Relaxed structures: Mn4FeNi3

In Mn4FeNi3, every Ni atom was replaced by Co, Pd or Pt. Each began in the structure of Mn4FeNi3, and the atoms and the lattice relaxed within its symmetry.

Mn4FePd3 (Pmmm), held on the lattice of Mn4FeNi3, spin-polarized, relaxed in PBEsol (VASP):
{"group": "Pmmm", "cell": {"a": 2.909, "b": 3.986, "c": 7.97}, "sites": [["Fe", "1d", 0.5, 0, 0.5], ["Mn", "1e", 0, 0.5, 0], ["Mn", "1g", 0, 0.5, 0.5], ["Mn", "2q", 0, 0, 0.2684], ["Pd", "1b", 0.5, 0, 0], ["Pd", "2t", 0.5, 0.5, 0.251]]}
